Relaxed structures: Hf2Si3C4Ge

In Hf2Si3C4Ge at 6 GPa, every Hf atom was replaced by Zr or Ta. Each began in the structure of Hf2Si3C4Ge, and the atoms and the lattice relaxed at 6 GPa within its symmetry.

Hf2Si3C4Ge (R3m), at 6 GPa, relaxed in r2SCAN (our DFT code):
{"group": "R3m", "cell": {"a": 3.374, "c": 42.167}, "sites": [["C", "3a", 0, 0, 0.1355], ["C", "3a", 0, 0, 0.5948], ["C", "3a", 0, 0, 0.8731], ["C", "3a", 0, 0, 0.9974], ["Ge", "3a", 0, 0, 0.3981], ["Hf", "3a", 0, 0, 0.8209], ["Hf", "3a", 0, 0, 0.9446], ["Si", "3a", 0, 0, 0.0925], ["Si", "3a", 0, 0, 0.3418], ["Si", "3a", 0, 0, 0.5513]]}

Hf2Si3C4Ge (R3m), at 6 GPa, relaxed in PBEsol (our DFT code):
{"group": "R3m", "cell": {"a": 3.319, "c": 42.826}, "sites": [["C", "3a", 0, 0, 0.0024], ["C", "3a", 0, 0, 0.1266], ["C", "3a", 0, 0, 0.4058], ["C", "3a", 0, 0, 0.8642], ["Ge", "3a", 0, 0, 0.6033], ["Hf", "3a", 0, 0, 0.055], ["Hf", "3a", 0, 0, 0.178], ["Si", "3a", 0, 0, 0.4488], ["Si", "3a", 0, 0, 0.6598], ["Si", "3a", 0, 0, 0.9062]]}

Hf2Si3C4Ge (R3m), at 6 GPa, relaxed in MS-B86bl (VASP):
{"group": "R3m", "cell": {"a": 3.367, "c": 42.443}, "sites": [["C", "3a", 0, 0, 0.1355], ["C", "3a", 0, 0, 0.5946], ["C", "3a", 0, 0, 0.8731], ["C", "3a", 0, 0, 0.9975], ["Ge", "3a", 0, 0, 0.3979], ["Hf", "3a", 0, 0, 0.8211], ["Hf", "3a", 0, 0, 0.9446], ["Si", "3a", 0, 0, 0.0929], ["Si", "3a", 0, 0, 0.3416], ["Si", "3a", 0, 0, 0.5511]]}

Hf2Si3C4Ge (R3m), at 6 GPa, relaxed in HISS (our DFT code):
{"group": "R3m", "cell": {"a": 3.38, "c": 41.813}, "sites": [["C", "3a", 0, 0, 0.1354], ["C", "3a", 0, 0, 0.595], ["C", "3a", 0, 0, 0.8731], ["C", "3a", 0, 0, 0.9973], ["Ge", "3a", 0, 0, 0.3985], ["Hf", "3a", 0, 0, 0.8204], ["Hf", "3a", 0, 0, 0.9444], ["Si", "3a", 0, 0, 0.092], ["Si", "3a", 0, 0, 0.3423], ["Si", "3a", 0, 0, 0.5516]]}

Zr2Si3C4Ge (R3m), at 6 GPa, relaxed in r2SCAN (our DFT code) (doubtful: two programs disagree under PBEsol):
{"group": "R3m", "cell": {"a": 3.385, "c": 42.548}, "sites": [["C", "3a", 0, 0, 0.1347], ["C", "3a", 0, 0, 0.5944], ["C", "3a", 0, 0, 0.8735], ["C", "3a", 0, 0, 0.9981], ["Ge", "3a", 0, 0, 0.3981], ["Si", "3a", 0, 0, 0.0922], ["Si", "3a", 0, 0, 0.3422], ["Si", "3a", 0, 0, 0.5513], ["Zr", "3a", 0, 0, 0.8208], ["Zr", "3a", 0, 0, 0.9447]]}

Zr2Si3C4Ge (R3m), at 6 GPa, relaxed in PBEsol (our DFT code) (doubtful: two programs disagree under PBEsol):
{"group": "R3m", "cell": {"a": 3.322, "c": 43.255}, "sites": [["C", "3a", 0, 0, 0.0018], ["C", "3a", 0, 0, 0.1262], ["C", "3a", 0, 0, 0.4061], ["C", "3a", 0, 0, 0.8648], ["Ge", "3a", 0, 0, 0.6035], ["Si", "3a", 0, 0, 0.4487], ["Si", "3a", 0, 0, 0.6597], ["Si", "3a", 0, 0, 0.9063], ["Zr", "3a", 0, 0, 0.0549], ["Zr", "3a", 0, 0, 0.1779]]}

Zr2Si3C4Ge (R3m), at 6 GPa, relaxed in HSE06 (our DFT code):
{"group": "R3m", "cell": {"a": 3.385, "c": 42.341}, "sites": [["C", "3a", 0, 0, 0.0022], ["C", "3a", 0, 0, 0.1265], ["C", "3a", 0, 0, 0.4054], ["C", "3a", 0, 0, 0.865], ["Ge", "3a", 0, 0, 0.6018], ["Si", "3a", 0, 0, 0.4486], ["Si", "3a", 0, 0, 0.6579], ["Si", "3a", 0, 0, 0.9078], ["Zr", "3a", 0, 0, 0.0556], ["Zr", "3a", 0, 0, 0.1793]]}

Zr2Si3C4Ge (R3m), at 6 GPa, relaxed in HISS (our DFT code):
{"group": "R3m", "cell": {"a": 3.388, "c": 42.039}, "sites": [["C", "3a", 0, 0, 0.1349], ["C", "3a", 0, 0, 0.5948], ["C", "3a", 0, 0, 0.8734], ["C", "3a", 0, 0, 0.9978], ["Ge", "3a", 0, 0, 0.3985], ["Si", "3a", 0, 0, 0.0918], ["Si", "3a", 0, 0, 0.3426], ["Si", "3a", 0, 0, 0.5516], ["Zr", "3a", 0, 0, 0.8203], ["Zr", "3a", 0, 0, 0.9443]]}

Ta2Si3C4Ge (R3m), at 6 GPa, relaxed in r2SCAN (our DFT code):
{"group": "R3m", "cell": {"a": 3.218, "c": 43.783}, "sites": [["C", "3a", 0, 0, 0.137], ["C", "3a", 0, 0, 0.5943], ["C", "3a", 0, 0, 0.8727], ["C", "3a", 0, 0, 0.9976], ["Ge", "3a", 0, 0, 0.3961], ["Si", "3a", 0, 0, 0.0955], ["Si", "3a", 0, 0, 0.3363], ["Si", "3a", 0, 0, 0.5502], ["Ta", "3a", 0, 0, 0.8233], ["Ta", "3a", 0, 0, 0.9471]]}

Ta2Si3C4Ge (R3m), at 6 GPa, relaxed in PBEsol (our DFT code):
{"group": "R3m", "cell": {"a": 3.184, "c": 44.445}, "sites": [["C", "3a", 0, 0, 0.0016], ["C", "3a", 0, 0, 0.1274], ["C", "3a", 0, 0, 0.4062], ["C", "3a", 0, 0, 0.862], ["Ge", "3a", 0, 0, 0.6047], ["Si", "3a", 0, 0, 0.4494], ["Si", "3a", 0, 0, 0.668], ["Si", "3a", 0, 0, 0.9029], ["Ta", "3a", 0, 0, 0.0523], ["Ta", "3a", 0, 0, 0.1755]]}

Ta2Si3C4Ge (R3m), at 6 GPa, relaxed in MS-B86bl (VASP):
{"group": "R3m", "cell": {"a": 3.193, "c": 44.946}, "sites": [["C", "3a", 0, 0, 0.0015], ["C", "3a", 0, 0, 0.1274], ["C", "3a", 0, 0, 0.4066], ["C", "3a", 0, 0, 0.8617], ["Ge", "3a", 0, 0, 0.6039], ["Si", "3a", 0, 0, 0.4495], ["Si", "3a", 0, 0, 0.6694], ["Si", "3a", 0, 0, 0.9022], ["Ta", "3a", 0, 0, 0.0525], ["Ta", "3a", 0, 0, 0.1753]]}

Ta2Si3C4Ge (R3m), at 6 GPa, relaxed in HSE06 (our DFT code):
{"group": "R3m", "cell": {"a": 3.197, "c": 44.487}, "sites": [["C", "3a", 0, 0, 0.1382], ["C", "3a", 0, 0, 0.5938], ["C", "3a", 0, 0, 0.8727], ["C", "3a", 0, 0, 0.9977], ["Ge", "3a", 0, 0, 0.3963], ["Si", "3a", 0, 0, 0.0975], ["Si", "3a", 0, 0, 0.3318], ["Si", "3a", 0, 0, 0.5505], ["Ta", "3a", 0, 0, 0.8243], ["Ta", "3a", 0, 0, 0.9471]]}

Ta2Si3C4Ge (R3m), at 6 GPa, relaxed in HISS (our DFT code):
{"group": "R3m", "cell": {"a": 3.191, "c": 44.181}, "sites": [["C", "3a", 0, 0, 0.0025], ["C", "3a", 0, 0, 0.1272], ["C", "3a", 0, 0, 0.4061], ["C", "3a", 0, 0, 0.8621], ["Ge", "3a", 0, 0, 0.6036], ["Si", "3a", 0, 0, 0.4495], ["Si", "3a", 0, 0, 0.6671], ["Si", "3a", 0, 0, 0.9028], ["Ta", "3a", 0, 0, 0.0531], ["Ta", "3a", 0, 0, 0.176]]}
